Relaxed structures: RbTaO3

The amount of N in RbTaO3 was varied, by putting it in place of one O atom (site 2 of 4) in cells of 40 and 20 atoms. In each cell the atoms and the lattice relaxed.

RbTaO3 (C2/m), relaxed in PBEsol (VASP):
{"group": "C2/m", "cell": {"a": 9.609, "b": 8.515, "c": 8.121, "beta": 95.09}, "sites": [["O", "4i", 0.1232, 0, 0.948], ["O", "4i", 0.1679, 0.5, 0.5877], ["O", "8j", 0.1142, 0.3403, 0.8976], ["O", "8j", 0.1192, 0.1677, 0.2132], ["Rb", "4h", 0, 0.2377, 0.5], ["Rb", "4i", 0.161, 0.5, 0.2361], ["Ta", "4g", 0, 0.1891, 0], ["Ta", "4i", 0.2401, 0.5, 0.8031]]}

N substituting for O (site 2 of 4) in RbTaO3 (C2/m), 4.17% N, spin-polarized, relaxed in PBEsol (VASP):
40
Lattice="-0.0473 8.525 0.017 -9.6313 0.0534 -0.0057 4.1297 -4.2689 8.0962" pbc="T T T"
Ta -0.028 1.613 0.015
Ta -4.83 2.668 0.005
Ta -4.857 5.897 0.044
O -1.239 0.047 0.428
O -6.04 4.267 0.433
O -5.986 1.358 0.806
O -1.188 2.908 0.835
O -1.174 5.584 0.782
O -6.046 7.154 0.902
Ta -7.279 0.035 1.6
Ta -2.488 4.256 1.6
O -8.619 1.499 1.696
O -3.81 5.724 1.738
O -3.842 2.847 1.751
O -8.727 7.19 1.752
Rb -3.45 0.039 1.901
Rb -8.246 4.356 1.911
O -6.738 0.063 3.34
O -1.932 4.265 3.336
Rb -0.393 -2.007 4.025
Rb -0.357 2.041 4.042
Rb -5.233 6.331 4.03
Rb -5.102 2.237 4.157
O -3.521 -0.032 4.7
O 1.132 4.305 4.786
Rb 2.684 -0.018 6.176
Rb -2.096 4.271 6.199
O 3.139 -2.83 6.364
O -1.663 -1.449 6.38
O -1.728 1.466 6.395
O 3.036 2.852 6.393
Ta -3.041 -0.011 6.463
Ta 1.701 4.293 6.518
O -4.372 -1.275 7.25
N -4.324 1.399 7.249
O 0.509 -2.865 7.295
O 0.41 2.936 7.301
O 0.514 0.027 7.7
O -4.328 4.306 7.671
Ta 4.077 2.658 8.092

N substituting for O (site 2 of 4) in RbTaO3 (C2/m), 8.33% N, spin-polarized, relaxed in PBEsol (VASP):
20
Lattice="4.8729 -4.319 -0.0077 4.7811 4.2152 0.0246 -0.702 0.0388 8.1103" pbc="T T T"
Ta 4.824 -2.707 0.043
O 8.438 -0.081 0.455
O 3.679 1.245 0.768
O 3.652 -1.439 0.89
Ta 2.349 -0.043 1.608
O 5.916 -2.867 1.699
O 5.742 2.813 1.787
Rb 6.226 -0.008 1.911
O 2.904 -0.007 3.342
Rb 4.476 -2.265 4.01
Rb 4.504 2.177 4.165
O 6.082 -0.076 4.726
Rb 2.716 -0.025 6.189
O 3.145 -2.824 6.388
O 3.07 2.81 6.42
Ta 6.59 -0.067 6.481
O 5.252 -1.327 7.283
N 5.345 1.353 7.297
O 0.522 0.042 7.691
Ta 4.088 2.645 8.117
